Crystal record: SrCaPI (R3m)

This crystal was modelled from SrCaAsI (R3m) by replacing As by P.

Method
We optimised the atoms and lattice with plane-wave r2SCAN in VASP, keeping the symmetry. For comparison we relaxed it with the hybrid HSE06 (VASP).

Computing times, on virtual CPUs of a shared Intel Xeon server
Method | k-points | One run
r2SCAN (VASP) | 8×8×8 | 2.7 min on 1 CPU
LAK (VASP) | 8×8×8 | 3.7 min on 1 CPU
HSE12s (VASP) | 4×4×4 | 1.7 min on 16 CPUs
HSE06 (VASP) | 4×4×4 | 2 min on 12 CPUs
One run is the wall time to compute the 4-atom cell from scratch, at fixed geometry with those k-points, plus any analysis of its bands, orbitals and charges, which differs between methods. Semilocal runs correct the energies, forces and stresses of HSE12s (VASP) and HSE06 (VASP) for a coarse k-mesh, and a single run's time leaves them out.

Spin-orbit coupling is left out of the properties listed below, though the crystal holds I. The formation energy's elemental references include the I2 molecule and orthorhombic P. For the thermal conductivity, force constants were fitted to randomly displaced supercells, with k-meshes of their own, for the phonons' Boltzmann equation with three-phonon, four-phonon and isotope scattering. The crystal is perfect, ordered and at its 0 K volume, and conduction and scattering by electrons are left out. With r2SCAN or PBEsol, half of about 90 measured crystals came within a fifth and nine in ten within a factor of 2, not counting the softest and most anharmonic, for which no value is given. Where no program gave Born charges under r2SCAN, PBEsol's were used, which in eleven tests changed a value by up to 4%. A random alloy can conduct several times less than an ordered one, and tens of times less if its masses differ widely. A learned potential lacks long-range dipole forces, and is typically 10 to 25% from DFT. The HSE06 k-mesh is coarse, which can put its gap about 0.05 eV off.

Structure
The crystal is trigonal, R3m (No. 160, hexagonal axes), with a = 4.418 Å, c = 22.929 Å. Its sites are Ca 3a (0, 0, 0.4628); P 3a (0, 0, 0.7373); Sr 3a (0, 0, 0.0016); I 3a (0, 0, 0.2298).

Properties
Method | Band gap (eV) | Formation energy (eV/atom) | Volume per atom (Å³) | Mean lattice thermal conductivity at 300 K (W/(m K))
r2SCAN | 1.95 | −1.706 | 32.30 | 2.20
HSE06 | 2.42 | −1.576 | 32.34 | n/a

In r2SCAN the gap is indirect; the valence edge is mainly P p; the conduction edge is mainly Ca d and Sr d. LMBJ in the program VASP has no result, as it failed a test of convergence.

Stability
At 0 K, r2SCAN finds no imaginary vibration at the zone centre.